Crystal record: CdSnGeZnSe4 (Pm)

CdSnGeZnSe4 was modelled from CdSn2ZnO4 (Pm; itself made from SnO by substitution) by replacing 50% of the Sn by Ge in an ordered pattern, then replacing O by Se.

Structure relaxed by r2SCAN in our DFT code. Also run on that structure: G0W0@r2SCAN (VASP). Relaxed separately: PBEsol (our DFT code).

Computing times, on virtual CPUs of a shared AMD EPYC server
Method | k-points | One run
r2SCAN (our DFT code) | 5×7×3 | 1.8 min on 1 CPU
PBEsol (our DFT code) | 5×7×3 | 62 s on 1 CPU
r2SCAN (our DFT code, second run) | 5×7×3 | 61 s on 1 CPU
DD-r2SCANH (VASP) | 3×4×2 | not given
HSE06 (our DFT code) | 3×4×2 | 1.8 min on 1 CPU
G0W0@r2SCAN (VASP) | 2×3×1 | not given
evGW0@r2SCAN (VASP) | 2×3×1 | not given
One run is the wall time to compute the 8-atom cell from scratch, at fixed geometry with those k-points, plus any analysis of its bands, orbitals and charges, which differs between methods. One run of DD-r2SCANH (VASP) leaves out the run for its permittivity. Semilocal runs correct the energies, forces and stresses of HSE06 (our DFT code) for a coarse k-mesh, and a single run's time leaves them out.

An atom moved by 1.6 Å as the cell relaxed, so its bonds may not be those that it was built with. The cell's proportions changed by 40% as it relaxed. The G0W0@r2SCAN k-mesh misses a band edge, which was reached by a step of 0.27 eV along the r2SCAN bands.

Property | Method and value
Band gap (eV) | r2SCAN gives 0.74, G0W0@r2SCAN gives 1.13, PBEsol gives 0.32
Formation energy (eV/atom) | r2SCAN gives −0.499, PBEsol gives −0.409
Volume per atom (Å³) | r2SCAN gives 26.67, PBEsol gives 25.18
Bulk modulus (GPa) | PBEsol gives 31
Harmonic-mean electron mass (m_e) | r2SCAN gives 0.293, PBEsol gives 0.211

In r2SCAN the gap is indirect; the valence edge is mainly Se p. The self-consistent evGW0@r2SCAN in the program VASP gives a band gap of 1.20 eV. mBEEF in the program VASP has no result, as its relaxation didn't settle in 14 steps.

At 0 K, r2SCAN finds no imaginary vibration at the zone centre.

Monoclinic, Pm (No. 6), with a = 5.625 Å, b = 4.065 Å, c = 9.653 Å, β = 104.8°
Se 1a (0.758, 0, 0.513), 1b (0.010, 1/2, 0.860), 1a (0.570, 0, 0.040), 1b (0.113, 1/2, 0.305)
Zn 1b (0.835, 1/2, 0.074)
Cd 1a (0.383, 0, 0.271)
Ge 1a (0.255, 0, 0.797)
Sn 1b (0.576, 1/2, 0.639)